Tetragonal Ti8GaN4 from first principles

The starting structure is a calculated one from the Alexandria database (agm006043895).

Method
The geometry is from r2SCAN (our DFT code, 500 eV cutoff) under symmetry constraints. Values from the machine-learned potential MACE-MPA-0 follow a separate relaxation.

Computing times, on virtual CPUs of a shared AMD EPYC server
Method | k-points | One run
r2SCAN (our DFT code) | 10×10×10 | 2.7 min on 1 CPU
r2SCAN (VASP) | 10×10×10 | not given
SCAN+rVV10 (VASP) | 10×10×10 | not given
r2SCAN (our DFT code, second run) | 10×10×10 | 1.7 min on 2 CPUs
MACE-MPA-0 | n/a | under 1 s on 1 CPU
PBEsol+DMFT (w2dynamics) | 12×12×12 | not given
One run is the wall time to compute the 13-atom cell from scratch, at fixed geometry with those k-points, plus any analysis of its bands, orbitals and charges, which differs between methods. DMFT's k-points and times are for primitive cells, which can have fewer atoms, and one run covers its bands and all the iterations of its loop.

A machine-learned potential finds that this structure, once disturbed, distorts and gains at least 8 meV per atom. The density of states is a broadened average over interpolated bands, and can be 20% or more from the value at the Fermi level itself.

Structure
The crystal is tetragonal (I4/m). Its primitive cell in extended XYZ format, in Å:
13
Lattice="0 -3.0207 0 -7.3292 1.5104 0.0291 -0.0291 1.5104 -7.3292" pbc="T T T"
N -1.232 -1.51 -3.854
N -6.126 1.51 -3.446
N -3.883 0 -6.097
N -3.475 0 -1.203
Ti -4.546 -1.51 -2.166
Ti -2.813 1.51 -5.135
Ti -2.419 -1.51 -0.265
Ti -4.939 1.51 -7.035
Ti -5.164 0 -4.517
Ti -2.195 0 -2.784
Ti -7.064 0 -2.39
Ti -0.294 0 -4.91
Ga 0 0 0

Properties
Formation energy (eV/atom): r2SCAN gives −1.395, MACE-MPA-0 gives −1.306
Volume per atom (Å³): r2SCAN gives 12.48, MACE-MPA-0 gives 12.56
Density of states within 0.4 eV of E_F (states/eV per atom): r2SCAN gives 0.51

It has no band gap in r2SCAN, and the states at the Fermi level are mainly Ti d. Dynamical mean-field theory (PBEsol+DMFT in w2dynamics; U = 4.6 eV and J = 0.57 eV on Ti d; a static U of 6 eV on N p) describes the paramagnet at 600 K. Such results depend on U and J, and some true Mott insulators stay metals. The paramagnet is a Fermi liquid. It has a mass enhancement of 1.2 and no large unscreened d moment.

Stability
At 0 K, MACE-MPA-0 finds it unstable against strain.